Relaxed structures: SrMg2N2

In SrMg2N2, a fraction x of the Sr atoms was replaced by Ca. Every composition used one cell of 15 atoms with 3 of these sites, and the atoms and the lattice relaxed.

SrMg2N2 (P-3m1), relaxed in r2SCAN (VASP):
{"group": "P-3m1", "cell": {"a": 3.61, "c": 6.348}, "sites": [["Mg", "2d", "1/3", "2/3", 0.3696], ["N", "2d", "1/3", "2/3", 0.7187], ["Sr", "1a", 0, 0, 0]]}

SrMg2N2 (P-3m1), relaxed in WC (SIESTA):
{"group": "P-3m1", "cell": {"a": 3.628, "c": 6.356}, "sites": [["Mg", "2d", "1/3", "2/3", 0.3671], ["N", "2d", "1/3", "2/3", 0.7234], ["Sr", "1a", 0, 0, 0]]}

Sr2CaMg6N6 (P-31m), relaxed in PBEsol (VASP):
{"group": "P-31m", "cell": {"a": 6.206, "c": 6.239}, "sites": [["Ca", "1a", 0, 0, 0], ["Mg", "6k", 0, 0.3318, 0.3651], ["N", "6k", 0, 0.3305, 0.7254], ["Sr", "2c", "1/3", "2/3", 0]]}

Sr2CaMg6N6 (P-31m), relaxed in WC (SIESTA):
{"group": "P-31m", "cell": {"a": 6.238, "c": 6.269}, "sites": [["Ca", "1a", 0, 0, 0], ["Mg", "6k", 0, 0.3318, 0.3642], ["N", "6k", 0, 0.3305, 0.7274], ["Sr", "2c", "1/3", "2/3", 0]]}

SrCa2Mg6N6 (P-31m), relaxed in PBEsol (VASP):
{"group": "P-31m", "cell": {"a": 6.161, "c": 6.144}, "sites": [["Ca", "2c", "1/3", "2/3", 0], ["Mg", "6k", 0, 0.3346, 0.362], ["N", "6k", 0, 0.3363, 0.7299], ["Sr", "1a", 0, 0, 0]]}

SrCa2Mg6N6 (P-31m), relaxed in WC (SIESTA):
{"group": "P-31m", "cell": {"a": 6.191, "c": 6.174}, "sites": [["Ca", "2c", "1/3", "2/3", 0], ["Mg", "6k", 0, 0.3346, 0.361], ["N", "6k", 0, 0.3364, 0.7321], ["Sr", "1a", 0, 0, 0]]}

CaMg2N2 (P-3m1), relaxed in r2SCAN (VASP):
{"group": "P-3m1", "cell": {"a": 3.53, "c": 6.059}, "sites": [["Ca", "1a", 0, 0, 0], ["Mg", "2d", "1/3", "2/3", 0.3602], ["N", "2d", "1/3", "2/3", 0.7321]]}

CaMg2N2 (P-3m1), relaxed in WC (SIESTA):
{"group": "P-3m1", "cell": {"a": 3.542, "c": 6.076}, "sites": [["Ca", "1a", 0, 0, 0], ["Mg", "2d", "1/3", "2/3", 0.3576], ["N", "2d", "1/3", "2/3", 0.7374]]}
